Relaxed structures: C4H12I4N2

Hydrostatic pressure was applied to C4H12I4N2. The atoms and the lattice relaxed at each pressure.

C4H12I4N2 (P-1), relaxed in r2SCAN (our DFT code):
{"group": "P-1", "cell": {"a": 6.545, "b": 7.544, "c": 8.28, "alpha": 65.01, "beta": 67.95, "gamma": 68.71}, "sites": [["C", "2i", 0.3842, 0.4641, 0.1945], ["C", "2i", 0.3908, 0.6718, 0.8693], ["H", "2i", 0.2034, 0.7597, 0.0983], ["H", "2i", 0.2404, 0.4121, 0.2102], ["H", "2i", 0.2482, 0.6221, 0.8791], ["H", "2i", 0.3722, 0.4723, 0.3261], ["H", "2i", 0.3805, 0.8259, 0.7747], ["H", "2i", 0.4805, 0.7361, 0.0547], ["I", "2i", 0.2276, 0.9269, 0.4106], ["I", "2i", 0.2357, 0.2378, 0.8124], ["N", "2i", 0.3629, 0.6722, 0.0566]]}

C4H12I4N2 (P-1), relaxed in vdW-DF-cx (VASP):
{"group": "P-1", "cell": {"a": 6.464, "b": 7.419, "c": 8.078, "alpha": 63.62, "beta": 66.76, "gamma": 69.83}, "sites": [["C", "2i", 0.3832, 0.4619, 0.2042], ["C", "2i", 0.3917, 0.6746, 0.8641], ["H", "2i", 0.2073, 0.7654, 0.1008], ["H", "2i", 0.2324, 0.4063, 0.2272], ["H", "2i", 0.2422, 0.6206, 0.8818], ["H", "2i", 0.3729, 0.4698, 0.3405], ["H", "2i", 0.3837, 0.834, 0.761], ["H", "2i", 0.4937, 0.7411, 0.0476], ["I", "2i", 0.231, 0.9228, 0.4087], ["I", "2i", 0.2314, 0.2421, 0.8059], ["N", "2i", 0.3677, 0.675, 0.0559]]}

C4H12I4N2 (P-1), relaxed in r2SCAN+SOC (our DFT code):
{"group": "P-1", "cell": {"a": 6.553, "b": 7.541, "c": 8.279, "alpha": 65.02, "beta": 68.08, "gamma": 68.73}, "sites": [["C", "2i", 0.3848, 0.4639, 0.1944], ["C", "2i", 0.3908, 0.6722, 0.8693], ["H", "2i", 0.2045, 0.7599, 0.0983], ["H", "2i", 0.2411, 0.4121, 0.2099], ["H", "2i", 0.2483, 0.6227, 0.8789], ["H", "2i", 0.3731, 0.4719, 0.326], ["H", "2i", 0.3806, 0.8264, 0.7748], ["H", "2i", 0.4811, 0.7359, 0.0549], ["I", "2i", 0.2285, 0.9266, 0.4103], ["I", "2i", 0.2343, 0.2382, 0.813], ["N", "2i", 0.3635, 0.6722, 0.0566]]}

C4H12I4N2 (P-1), at 4 GPa, relaxed in r2SCAN (our DFT code):
{"group": "P-1", "cell": {"a": 6.273, "b": 7.023, "c": 7.618, "alpha": 116.46, "beta": 96.51, "gamma": 109.21}, "sites": [["C", "2i", 0.3883, 0.3199, 0.7851], ["C", "2i", 0.389, 0.464, 0.1435], ["H", "2i", 0.2224, 0.1198, 0.9054], ["H", "2i", 0.2289, 0.3431, 0.7487], ["H", "2i", 0.2309, 0.49, 0.1093], ["H", "2i", 0.3825, 0.4139, 0.2589], ["H", "2i", 0.3852, 0.1711, 0.6495], ["H", "2i", 0.4843, 0.7809, 0.0241], ["I", "2i", 0.2143, 0.9513, 0.2049], ["I", "2i", 0.2323, 0.6749, 0.5925], ["N", "2i", 0.3786, 0.2644, 0.9515]]}

C4H12I4N2 (P-1), at 4 GPa, relaxed in PBEsol (our DFT code):
{"group": "P-1", "cell": {"a": 6.159, "b": 6.933, "c": 7.47, "alpha": 115.96, "beta": 97.05, "gamma": 108.84}, "sites": [["C", "2i", 0.3858, 0.3197, 0.783], ["C", "2i", 0.3886, 0.4635, 0.1454], ["H", "2i", 0.2159, 0.1158, 0.9048], ["H", "2i", 0.2213, 0.3438, 0.7442], ["H", "2i", 0.2254, 0.4913, 0.1108], ["H", "2i", 0.382, 0.1683, 0.643], ["H", "2i", 0.3821, 0.4116, 0.2646], ["H", "2i", 0.4808, 0.784, 0.0231], ["I", "2i", 0.2159, 0.9505, 0.2043], ["I", "2i", 0.2337, 0.6796, 0.5939], ["N", "2i", 0.3771, 0.2636, 0.952]]}

C4H12I4N2 (P-1), at 4 GPa, relaxed in r2SCAN+SOC (our DFT code):
{"group": "P-1", "cell": {"a": 6.278, "b": 7.019, "c": 7.614, "alpha": 116.49, "beta": 96.42, "gamma": 109.14}, "sites": [["C", "2i", 0.3889, 0.4645, 0.1438], ["C", "2i", 0.3893, 0.3193, 0.7852], ["H", "2i", 0.2242, 0.1197, 0.9062], ["H", "2i", 0.2299, 0.3419, 0.7484], ["H", "2i", 0.2307, 0.49, 0.1092], ["H", "2i", 0.3822, 0.4147, 0.2594], ["H", "2i", 0.3872, 0.1704, 0.6499], ["H", "2i", 0.4831, 0.7802, 0.023], ["I", "2i", 0.2128, 0.9513, 0.2052], ["I", "2i", 0.2332, 0.6755, 0.5934], ["N", "2i", 0.3796, 0.2646, 0.9522]]}

C4H12I4N2 (P-1), at 4 GPa, relaxed in HSE06 (our DFT code):
{"group": "P-1", "cell": {"a": 6.288, "b": 7.058, "c": 7.644, "alpha": 116.58, "beta": 96.68, "gamma": 109.4}, "sites": [["C", "2i", 0.386, 0.3199, 0.7859], ["C", "2i", 0.3907, 0.4642, 0.1423], ["H", "2i", 0.2192, 0.1217, 0.9044], ["H", "2i", 0.2267, 0.3423, 0.7488], ["H", "2i", 0.2331, 0.491, 0.1099], ["H", "2i", 0.3822, 0.1717, 0.6497], ["H", "2i", 0.385, 0.4143, 0.2573], ["H", "2i", 0.488, 0.7817, 0.0264], ["I", "2i", 0.2187, 0.9507, 0.2032], ["I", "2i", 0.2299, 0.6723, 0.5908], ["N", "2i", 0.3766, 0.2651, 0.9507]]}

C4H12I4N2 (P-1), at 8 GPa, relaxed in r2SCAN (our DFT code):
{"group": "P-1", "cell": {"a": 5.97, "b": 6.81, "c": 7.251, "alpha": 115.05, "beta": 91.37, "gamma": 111.32}, "sites": [["C", "2i", 0.3622, 0.4513, 0.1452], ["C", "2i", 0.412, 0.3241, 0.7853], ["H", "2i", 0.1965, 0.4706, 0.1068], ["H", "2i", 0.2226, 0.1075, 0.9111], ["H", "2i", 0.2471, 0.3427, 0.7446], ["H", "2i", 0.3416, 0.3933, 0.2637], ["H", "2i", 0.4266, 0.1795, 0.6519], ["H", "2i", 0.4743, 0.7782, 0.0135], ["I", "2i", 0.2029, 0.9514, 0.2265], ["I", "2i", 0.2319, 0.6781, 0.6089], ["N", "2i", 0.3806, 0.2603, 0.9568]]}

C4H12I4N2 (P-1), at 8 GPa, relaxed in PBEsol (our DFT code):
{"group": "P-1", "cell": {"a": 5.857, "b": 6.728, "c": 7.11, "alpha": 114.52, "beta": 92.05, "gamma": 110.81}, "sites": [["C", "2i", 0.3622, 0.4508, 0.1475], ["C", "2i", 0.4104, 0.3234, 0.7834], ["H", "2i", 0.1896, 0.47, 0.1082], ["H", "2i", 0.2194, 0.1032, 0.9118], ["H", "2i", 0.2391, 0.3415, 0.7395], ["H", "2i", 0.343, 0.3921, 0.2708], ["H", "2i", 0.4254, 0.1762, 0.6462], ["H", "2i", 0.467, 0.7788, 0.0104], ["I", "2i", 0.2029, 0.9508, 0.2259], ["I", "2i", 0.2333, 0.6834, 0.6099], ["N", "2i", 0.3812, 0.2601, 0.958]]}

C4H12I4N2 (P-1), at 8 GPa, relaxed in vdW-DF-cx (VASP):
{"group": "P-1", "cell": {"a": 5.86, "b": 6.725, "c": 7.113, "alpha": 114.44, "beta": 91.02, "gamma": 111.17}, "sites": [["C", "2i", 0.3563, 0.45, 0.1478], ["C", "2i", 0.4148, 0.3234, 0.7834], ["H", "2i", 0.1851, 0.4687, 0.1064], ["H", "2i", 0.2212, 0.1017, 0.9141], ["H", "2i", 0.2452, 0.3429, 0.7407], ["H", "2i", 0.3335, 0.3906, 0.2708], ["H", "2i", 0.4312, 0.1761, 0.6477], ["H", "2i", 0.4666, 0.777, 0.0074], ["I", "2i", 0.199, 0.9513, 0.2312], ["I", "2i", 0.2329, 0.6828, 0.6138], ["N", "2i", 0.3815, 0.2593, 0.9594]]}

C4H12I4N2 (P-1), at 8 GPa, relaxed in r2SCAN+SOC (our DFT code):
{"group": "P-1", "cell": {"a": 5.975, "b": 6.805, "c": 7.245, "alpha": 115.06, "beta": 91.06, "gamma": 111.39}, "sites": [["C", "2i", 0.3613, 0.4509, 0.1454], ["C", "2i", 0.4135, 0.3243, 0.7855], ["H", "2i", 0.1958, 0.47, 0.1069], ["H", "2i", 0.2233, 0.1073, 0.9116], ["H", "2i", 0.2489, 0.3428, 0.7449], ["H", "2i", 0.34, 0.3929, 0.2641], ["H", "2i", 0.4289, 0.1798, 0.6523], ["H", "2i", 0.4742, 0.778, 0.0131], ["I", "2i", 0.2012, 0.951, 0.2276], ["I", "2i", 0.2323, 0.6786, 0.6104], ["N", "2i", 0.3809, 0.2603, 0.9571]]}
